Relaxed structures: Nb2WMoSe8

In Nb2WMoSe8, every Nb atom was replaced by Sn or Ta. Each began in the structure of Nb2WMoSe8, and the atoms and the lattice relaxed within its symmetry.

Nb2WMoSe8 (Imm2), relaxed in r2SCAN+rVV10 (VASP):
{"group": "Imm2", "cell": {"a": 3.385, "b": 25.996, "c": 5.866}, "sites": [["Mo", "2b", 0, 0.5, 0.3349], ["Nb", "4d", 0, 0.25, 0.9997], ["Se", "4d", 0, 0.063, 0.0009], ["Se", "4d", 0, 0.185, 0.3329], ["Se", "4d", 0, 0.315, 0.333], ["Se", "4d", 0, 0.4372, 0.9999], ["W", "2a", 0, 0, 0.3324]]}

Nb2WMoSe8 (Imm2), relaxed in rev-vdW-DF2 (VASP):
{"group": "Imm2", "cell": {"a": 3.375, "b": 25.825, "c": 5.847}, "sites": [["Mo", "2b", 0, 0.5, 0.6653], ["Nb", "4d", 0, 0.25, 0.0003], ["Se", "4d", 0, 0.0641, 0.9995], ["Se", "4d", 0, 0.1838, 0.6672], ["Se", "4d", 0, 0.3162, 0.667], ["Se", "4d", 0, 0.436, 0.9997], ["W", "2a", 0, 0, 0.6674]]}

Sn2WMoSe8 (Imm2), relaxed in rev-vdW-DF2 (VASP):
{"group": "Imm2", "cell": {"a": 3.52, "b": 25.747, "c": 6.1}, "sites": [["Mo", "2b", 0, 0.5, 0.6643], ["Se", "4d", 0, 0.0626, 0.998], ["Se", "4d", 0, 0.1798, 0.6672], ["Se", "4d", 0, 0.3203, 0.668], ["Se", "4d", 0, 0.4376, 0], ["Sn", "4d", 0, 0.2498, 0.001], ["W", "2a", 0, 0, 0.6673]]}

Ta2WMoSe8 (Imm2), relaxed in r2SCAN+rVV10 (VASP) (doubtful: two programs disagree under rev-vdW-DF2):
{"group": "Imm2", "cell": {"a": 3.384, "b": 26.082, "c": 5.863}, "sites": [["Mo", "2b", 0, 0.5, 0.6653], ["Se", "4d", 0, 0.0628, 0.9993], ["Se", "4d", 0, 0.1854, 0.6669], ["Se", "4d", 0, 0.3146, 0.6668], ["Se", "4d", 0, 0.4374, 0.0003], ["Ta", "4d", 0, 0.25, 0.0001], ["W", "2a", 0, 0, 0.6678]]}

Ta2WMoSe8 (Imm2), relaxed in rev-vdW-DF2 (VASP) (doubtful: two programs disagree under rev-vdW-DF2):
{"group": "Imm2", "cell": {"a": 3.376, "b": 25.915, "c": 5.849}, "sites": [["Mo", "2b", 0, 0.5, 0.3346], ["Se", "4d", 0, 0.0639, 0.0004], ["Se", "4d", 0, 0.1841, 0.333], ["Se", "4d", 0, 0.3159, 0.3331], ["Se", "4d", 0, 0.4362, 0.0001], ["Ta", "4d", 0, 0.25, 0.9999], ["W", "2a", 0, 0, 0.3324]]}
